Relaxed structures: LaIn2BO6

In LaIn2BO6, every In atom was replaced by Al or Sc. Each began in the structure of LaIn2BO6, and the atoms and the lattice relaxed within its symmetry.

LaSc2BO6 (R32), held on the lattice of LaIn2BO6, relaxed in PBE (VASP):
{"group": "R32", "cell": {"a": 5.394, "c": 15.674}, "sites": [["B", "3a", 0, 0, 0], ["La", "3b", 0, 0, 0.5], ["O", "9d", 0, 0.2673, 0], ["O", "9e", 0, 0.5841, 0.5], ["Sc", "6c", 0, 0, 0.2458]]}
